Relaxed structures: Sr2HfTiO6

In Sr2HfTiO6, every Ti atom was replaced by Zr or Pb. Each began in the structure of Sr2HfTiO6, and the atoms and the lattice relaxed within its symmetry.

Sr2HfZrO6 (Pmm2), held on the lattice of Sr2HfTiO6, relaxed in PBEsol (Quantum ESPRESSO):
{"group": "Pmm2", "cell": {"a": 4.013, "b": 7.932, "c": 4.073}, "sites": [["Hf", "1a", 0, 0, 0.9117], ["O", "1a", 0, 0, 0.4255], ["O", "1b", 0, 0.5, 0.4284], ["O", "1c", 0.5, 0, 0.9381], ["O", "1d", 0.5, 0.5, 0.9568], ["O", "2g", 0, 0.2492, 0.9682], ["Sr", "2h", 0.5, 0.2493, 0.3858], ["Zr", "1b", 0, 0.5, 0.9116]]}
